Relaxed structures: Li4OsH6

One point defect at a time was put into Li4OsH6: Os-on-Li antisite (6-fold site); Os vacancy. The perfect cell has 44 atoms. Its lattice was held, and the atoms relaxed.

Li4OsH6 (R-3c), relaxed in r2SCAN (our DFT code):
{"group": "R-3c", "cell": {"a": 8.171, "c": 10.024}, "sites": [["H", "36f", 0.0446, 0.1894, 0.401], ["Li", "6a", 0, 0, 0.25], ["Li", "18e", 0, 0.3968, 0.25], ["Os", "6b", 0, 0, 0]]}

A neutral Os-on-Li antisite (6-fold site) in Li4OsH6 (R-3c), 44-atom cell, spin-polarized, relaxed in r2SCAN (our DFT code):
{"group": "R32", "cell": {"a": 8.171, "c": 20.049}, "sites": [["H", "18f", 0.0342, 0.1835, 0.6753], ["H", "18f", 0.0346, 0.8471, 0.4244], ["H", "18f", 0.0415, 0.179, 0.1795], ["H", "18f", 0.0481, 0.8672, 0.9339], ["Li", "3b", 0, 0, 0.5], ["Li", "6c", 0, 0, 0.2523], ["Li", "9d", 0, 0.6286, 0], ["Li", "9e", 0, 0.6215, 0.5], ["Li", "18f", 0, 0.3859, 0.2585], ["Os", "3a", 0, 0, 0], ["Os", "6c", 0, 0, 0.1273], ["Os", "6c", 0, 0, 0.3749]]}

A neutral Os-on-Li antisite (6-fold site) in Li4OsH6 (R-3c), 44-atom cell, spin-polarized, relaxed in PBEsol (VASP):
{"group": "R32", "cell": {"a": 8.111, "c": 20.009}, "sites": [["H", "18f", 0.0349, 0.1861, 0.1752], ["H", "18f", 0.0352, 0.8453, 0.9246], ["H", "18f", 0.0371, 0.1793, 0.6798], ["H", "18f", 0.0439, 0.8624, 0.4345], ["Li", "3a", 0, 0, 0], ["Li", "6c", 0, 0, 0.2477], ["Li", "9d", 0, 0.6249, 0], ["Li", "9e", 0, 0.6294, 0.5], ["Li", "18f", 0.0008, 0.3836, 0.2418], ["Os", "3b", 0, 0, 0.5], ["Os", "6c", 0, 0, 0.125], ["Os", "6c", 0, 0, 0.3728]]}

A neutral Os vacancy in Li4OsH6 (R-3c), 44-atom cell, spin-polarized, relaxed in r2SCAN (our DFT code):
{"group": "R-3", "cell": {"a": 8.171, "c": 20.049}, "sites": [["H", "18f", 0.006, 0.8332, 0.5497], ["H", "18f", 0.0472, 0.8318, 0.0565], ["H", "18f", 0.0735, 0.1926, 0.805], ["H", "18f", 0.0782, 0.1932, 0.2968], ["Li", "6c", 0, 0, 0.1118], ["Li", "6c", 0, 0, 0.373], ["Li", "18f", 0.0182, 0.6474, 0.1202], ["Li", "18f", 0.0329, 0.6029, 0.6273], ["Os", "3b", 0, 0, 0.5], ["Os", "6c", 0, 0, 0.2456]]}

A neutral Os vacancy in Li4OsH6 (R-3c), 44-atom cell, spin-polarized, relaxed in PBEsol (VASP):
{"group": "R-3", "cell": {"a": 8.111, "c": 20.009}, "sites": [["H", "18f", 0.0117, 0.8344, 0.55], ["H", "18f", 0.0398, 0.8277, 0.0564], ["H", "18f", 0.047, 0.1886, 0.8039], ["H", "18f", 0.0822, 0.1952, 0.2986], ["Li", "6c", 0, 0, 0.1134], ["Li", "6c", 0, 0, 0.374], ["Li", "18f", 0.0131, 0.6389, 0.1211], ["Li", "18f", 0.0311, 0.6103, 0.6267], ["Os", "3b", 0, 0, 0.5], ["Os", "6c", 0, 0, 0.2471]]}
